Relaxed structures: Ba2SnTe3

One point defect at a time was put into Ba2SnTe3: Te vacancy (next to 3 Ba and 3 Sn); Ba vacancy. The perfect cell has 24 atoms. Its lattice was held, and the atoms relaxed.

Ba2SnTe3 (P-3m1), relaxed in LDA (SIESTA):
{"group": "P-3m1", "cell": {"a": 4.722, "c": 11.618}, "sites": [["Ba", "2d", "1/3", "2/3", 0.3238], ["Sn", "1a", 0, 0, 0], ["Te", "1b", 0, 0, 0.5], ["Te", "2d", "1/3", "2/3", 0.8522]]}

A neutral Te vacancy (next to 3 Ba and 3 Sn) in Ba2SnTe3 (P-3m1), 24-atom cell, relaxed in HSE06 (our DFT code):
{"group": "P3m1", "cell": {"a": 9.654, "c": 11.859}, "sites": [["Ba", "1a", 0, 0, 0.3392], ["Ba", "1b", "1/3", "2/3", 0.692], ["Ba", "3d", 0.0101, 0.5051, 0.3164], ["Ba", "3d", 0.3433, 0.1717, 0.6725], ["Sn", "1c", "2/3", "1/3", 0.9726], ["Sn", "3d", 0.1395, 0.279, 0.0066], ["Te", "1b", "1/3", "2/3", 0.1425], ["Te", "1c", "2/3", "1/3", 0.4909], ["Te", "3d", 0.1699, 0.3399, 0.5064], ["Te", "3d", 0.3124, 0.1562, 0.1509], ["Te", "3d", 0.5084, 0.0168, 0.8503]]}

A neutral Te vacancy (next to 3 Ba and 3 Sn) in Ba2SnTe3 (P-3m1), 24-atom cell, relaxed in PBEsol (our DFT code):
{"group": "P3m1", "cell": {"a": 9.516, "c": 11.719}, "sites": [["Ba", "1a", 0, 0, 0.3309], ["Ba", "1b", "1/3", "2/3", 0.6851], ["Ba", "3d", 0.0055, 0.5028, 0.3182], ["Ba", "3d", 0.3373, 0.1686, 0.6782], ["Sn", "1c", "2/3", "1/3", 0.989], ["Sn", "3d", 0.1526, 0.3052, 0.0005], ["Te", "1b", "1/3", "2/3", 0.1356], ["Te", "1c", "2/3", "1/3", 0.4987], ["Te", "3d", 0.1682, 0.3363, 0.5042], ["Te", "3d", 0.3228, 0.1614, 0.1471], ["Te", "3d", 0.5038, 0.0076, 0.8543]]}

A neutral Te vacancy (next to 3 Ba and 3 Sn) in Ba2SnTe3 (P-3m1), 24-atom cell, relaxed in r2SCAN (our DFT code):
{"group": "P3m1", "cell": {"a": 9.687, "c": 11.881}, "sites": [["Ba", "1a", 0, 0, 0.3399], ["Ba", "1b", "1/3", "2/3", 0.6925], ["Ba", "3d", 0.0096, 0.5048, 0.3161], ["Ba", "3d", 0.3425, 0.1712, 0.6729], ["Sn", "1c", "2/3", "1/3", 0.971], ["Sn", "3d", 0.1386, 0.2772, 0.0066], ["Te", "1b", "1/3", "2/3", 0.1429], ["Te", "1c", "2/3", "1/3", 0.4915], ["Te", "3d", 0.17, 0.3401, 0.5064], ["Te", "3d", 0.312, 0.156, 0.151], ["Te", "3d", 0.5084, 0.0168, 0.85]]}

A neutral Te vacancy (next to 3 Ba and 3 Sn) in Ba2SnTe3 (P-3m1), 24-atom cell, relaxed in mBEEF (VASP):
{"group": "P3m1", "cell": {"a": 9.726, "c": 11.873}, "sites": [["Ba", "1a", 0, 0, 0.343], ["Ba", "1b", "1/3", "2/3", 0.6961], ["Ba", "3d", 0.0135, 0.5067, 0.3161], ["Ba", "3d", 0.3476, 0.1738, 0.6698], ["Sn", "1c", "2/3", "1/3", 0.9645], ["Sn", "3d", 0.1292, 0.2585, 0.0075], ["Te", "1b", "1/3", "2/3", 0.1505], ["Te", "1c", "2/3", "1/3", 0.4876], ["Te", "3d", 0.1698, 0.3397, 0.5085], ["Te", "3d", 0.3088, 0.1544, 0.1523], ["Te", "3d", 0.5101, 0.0201, 0.8475]]}

A neutral Te vacancy (next to 3 Ba and 3 Sn) in Ba2SnTe3 (P-3m1), 24-atom cell, relaxed in LDA (SIESTA):
{"group": "P3m1", "cell": {"a": 9.444, "c": 11.618}, "sites": [["Ba", "1a", 0, 0, 0.3296], ["Ba", "1b", "1/3", "2/3", 0.6834], ["Ba", "3d", 0.0055, 0.5028, 0.3186], ["Ba", "3d", 0.3366, 0.1683, 0.6795], ["Sn", "1c", "2/3", "1/3", 0.9939], ["Sn", "3d", 0.1528, 0.3056, 0.9965], ["Te", "1b", "1/3", "2/3", 0.1371], ["Te", "1c", "2/3", "1/3", 0.5007], ["Te", "3d", 0.1674, 0.3348, 0.5044], ["Te", "3d", 0.3252, 0.1626, 0.1475], ["Te", "3d", 0.5023, 0.0047, 0.8542]]}

A neutral Ba vacancy in Ba2SnTe3 (P-3m1), 24-atom cell, relaxed in HSE06 (our DFT code) (doubtful: the cell, or its vacuum, may be too small for this result):
{"group": "P3m1", "cell": {"a": 9.654, "c": 11.859}, "sites": [["Ba", "1c", "2/3", "1/3", 0.6826], ["Ba", "3d", 0.1695, 0.339, 0.6677], ["Ba", "3d", 0.3387, 0.1694, 0.3305], ["Sn", "1a", 0, 0, 0.0087], ["Sn", "3d", 0.0001, 0.5, 0.9989], ["Te", "1a", 0, 0, 0.499], ["Te", "1b", "1/3", "2/3", 0.8557], ["Te", "1c", "2/3", "1/3", 0.1439], ["Te", "3d", 0.1499, 0.2998, 0.1305], ["Te", "3d", 0.3114, 0.1557, 0.8607], ["Te", "3d", 0.5057, 0.0114, 0.5072]]}

A neutral Ba vacancy in Ba2SnTe3 (P-3m1), 24-atom cell, relaxed in PBEsol (our DFT code) (doubtful: the cell, or its vacuum, may be too small for this result):
{"group": "P3m1", "cell": {"a": 9.516, "c": 11.719}, "sites": [["Ba", "1c", "2/3", "1/3", 0.6845], ["Ba", "3d", 0.1694, 0.3388, 0.6679], ["Ba", "3d", 0.3384, 0.1692, 0.3297], ["Sn", "1a", 0, 0, 0.0065], ["Sn", "3d", 0.0011, 0.5005, 0.9996], ["Te", "1a", 0, 0, 0.4988], ["Te", "1b", "1/3", "2/3", 0.8547], ["Te", "1c", "2/3", "1/3", 0.144], ["Te", "3d", 0.1522, 0.3045, 0.1328], ["Te", "3d", 0.313, 0.1565, 0.8591], ["Te", "3d", 0.5059, 0.0118, 0.5069]]}

A neutral Ba vacancy in Ba2SnTe3 (P-3m1), 24-atom cell, relaxed in r2SCAN (our DFT code) (doubtful: the cell, or its vacuum, may be too small for this result):
{"group": "P3m1", "cell": {"a": 9.687, "c": 11.881}, "sites": [["Ba", "1c", "2/3", "1/3", 0.6829], ["Ba", "3d", 0.1695, 0.3391, 0.6678], ["Ba", "3d", 0.3386, 0.1693, 0.3302], ["Sn", "1a", 0, 0, 0.0086], ["Sn", "3d", 0.0005, 0.5003, 0.9994], ["Te", "1a", 0, 0, 0.4991], ["Te", "1b", "1/3", "2/3", 0.8555], ["Te", "1c", "2/3", "1/3", 0.144], ["Te", "3d", 0.1509, 0.3018, 0.1319], ["Te", "3d", 0.3128, 0.1564, 0.8595], ["Te", "3d", 0.5054, 0.0108, 0.5067]]}

A neutral Ba vacancy in Ba2SnTe3 (P-3m1), 24-atom cell, relaxed in mBEEF (VASP) (doubtful: the cell, or its vacuum, may be too small for this result):
{"group": "P3m1", "cell": {"a": 9.726, "c": 11.873}, "sites": [["Ba", "1b", "1/3", "2/3", 0.6816], ["Ba", "3d", 0.0055, 0.5028, 0.3302], ["Ba", "3d", 0.327, 0.1635, 0.6677], ["Sn", "1c", "2/3", "1/3", 0.0075], ["Sn", "3d", 0.1666, 0.3331, 0.9997], ["Te", "1a", 0, 0, 0.8571], ["Te", "1b", "1/3", "2/3", 0.1434], ["Te", "1c", "2/3", "1/3", 0.4991], ["Te", "3d", 0.1723, 0.3446, 0.5072], ["Te", "3d", 0.3668, 0.1834, 0.1298], ["Te", "3d", 0.5104, 0.0208, 0.8613]]}

A neutral Ba vacancy in Ba2SnTe3 (P-3m1), 24-atom cell, relaxed in LDA (SIESTA) (doubtful: the cell, or its vacuum, may be too small for this result):
{"group": "P3m1", "cell": {"a": 9.444, "c": 11.618}, "sites": [["Ba", "1b", "1/3", "2/3", 0.683], ["Ba", "3d", 0.0048, 0.5024, 0.3294], ["Ba", "3d", 0.3278, 0.1639, 0.668], ["Sn", "1c", "2/3", "1/3", 0.0074], ["Sn", "3d", 0.1661, 0.3321, 0], ["Te", "1a", 0, 0, 0.8536], ["Te", "1b", "1/3", "2/3", 0.1448], ["Te", "1c", "2/3", "1/3", 0.499], ["Te", "3d", 0.1718, 0.3437, 0.5058], ["Te", "3d", 0.3583, 0.1792, 0.1361], ["Te", "3d", 0.509, 0.018, 0.857]]}
